Relaxed structures: MoP

The outermost plane of P on both faces of a (10-10) film of MoP was replaced by C or As. The film has 20 atoms in its cell. They relaxed, at the in-plane lattice that an earlier step gave it.

A (10-10) film of MoP, about 14 Å thick, relaxed in PBE (Quantum ESPRESSO):
20
Lattice="3.2301 0 0 0 6.4396 0 0 0 26.0545" pbc="T T F"
P 0 4.83 6.469
Mo 1.615 3.279 7.61
Mo 1.615 6.381 7.61
P 0 1.61 8.257
P 1.615 4.83 9.316
Mo 0 0.011 10.242
Mo 0 3.208 10.242
P 1.615 1.61 11.155
P 0 4.83 12.078
Mo 1.615 0 13.027
Mo 1.615 3.22 13.027
P 0 1.61 13.977
P 1.615 4.83 14.9
Mo 0 3.231 15.813
Mo 0 6.428 15.813
P 1.615 1.61 16.738
P 0 4.83 17.798
Mo 1.615 0.059 18.444
Mo 1.615 3.161 18.444
P 0 1.61 19.586

A (10-10) film of MoP, about 14 Å thick, with C for the outermost P, relaxed in PBE (Quantum ESPRESSO):
20
Lattice="3.2301 0 0 0 6.4396 0 0 0 26.1243" pbc="T T F"
C 0 4.83 7.143
Mo 1.615 3.449 7.591
Mo 1.615 6.211 7.591
P 0 1.61 8.229
P 1.615 4.83 9.443
Mo 0 0.025 10.282
Mo 0 3.195 10.282
P 1.615 1.61 11.189
P 0 4.83 12.122
Mo 1.615 0 13.062
Mo 1.615 3.22 13.062
P 0 1.61 14.002
P 1.615 4.83 14.935
Mo 0 3.245 15.842
Mo 0 6.415 15.842
P 1.615 1.61 16.681
P 0 4.83 17.896
Mo 1.615 0.229 18.534
Mo 1.615 2.991 18.534
C 0 1.61 18.981

A (10-10) film of MoP, about 14 Å thick, with As for the outermost P, relaxed in PBE (Quantum ESPRESSO):
20
Lattice="3.2301 0 0 0 6.4396 0 0 0 26.1243" pbc="T T F"
As 0 4.83 6.299
Mo 1.615 3.244 7.657
Mo 1.615 6.415 7.657
P 0 1.61 8.297
P 1.615 4.83 9.332
Mo 0 0.01 10.276
Mo 0 3.21 10.276
P 1.615 1.61 11.19
P 0 4.83 12.11
Mo 1.615 0 13.062
Mo 1.615 3.22 13.062
P 0 1.61 14.014
P 1.615 4.83 14.934
Mo 0 3.23 15.848
Mo 0 6.43 15.848
P 1.615 1.61 16.793
P 0 4.83 17.827
Mo 1.615 0.024 18.468
Mo 1.615 3.196 18.468
As 0 1.61 19.825
